Relaxed structures: Li2TaNbO6

In Li2TaNbO6, every Ta atom was replaced by V, Sb or Bi. Each began in the structure of Li2TaNbO6, and the atoms and the lattice relaxed within its symmetry.

Li2VNbO6 (Amm2), relaxed in PBE (VASP):
{"group": "Amm2", "cell": {"a": 5.482, "b": 6.48, "c": 7.569}, "sites": [["Li", "4c", 0.2535, 0, 0.5035], ["Nb", "2a", 0, 0, 0.9238], ["O", "2a", 0, 0, 0.6877], ["O", "2b", 0.5, 0, 0.2924], ["O", "8f", 0.2603, 0.1901, 0.0036], ["V", "2b", 0.5, 0, 0.0748]]}

Li2SbNbO6 (Amm2), relaxed in PBE (VASP):
{"group": "Amm2", "cell": {"a": 5.695, "b": 6.738, "c": 7.634}, "sites": [["Li", "4c", 0.2529, 0, 0.4959], ["Nb", "2a", 0, 0, 0.9174], ["O", "2a", 0, 0, 0.6837], ["O", "2b", 0.5, 0, 0.324], ["O", "8f", 0.2481, 0.1883, 0.0007], ["Sb", "2b", 0.5, 0, 0.0803]]}

Li2BiNbO6 (Amm2), relaxed in PBE (VASP):
{"group": "Amm2", "cell": {"a": 5.89, "b": 6.777, "c": 7.705}, "sites": [["Bi", "2b", 0.5, 0, 0.0824], ["Li", "4c", 0.2442, 0, 0.4991], ["Nb", "2a", 0, 0, 0.9152], ["O", "2a", 0, 0, 0.6835], ["O", "2b", 0.5, 0, 0.3376], ["O", "8f", 0.236, 0.1924, 0.9957]]}

Li2VNbO6 (Amm2), held on the lattice of Li2TaNbO6, relaxed in PBE (VASP):
{"group": "Amm2", "cell": {"a": 5.674, "b": 6.635, "c": 7.633}, "sites": [["Li", "4c", 0.2509, 0, 0.508], ["Nb", "2a", 0, 0, 0.9282], ["O", "2a", 0, 0, 0.6934], ["O", "2b", 0.5, 0, 0.285], ["O", "8f", 0.2601, 0.1855, 0.0019], ["V", "2b", 0.5, 0, 0.0695]]}
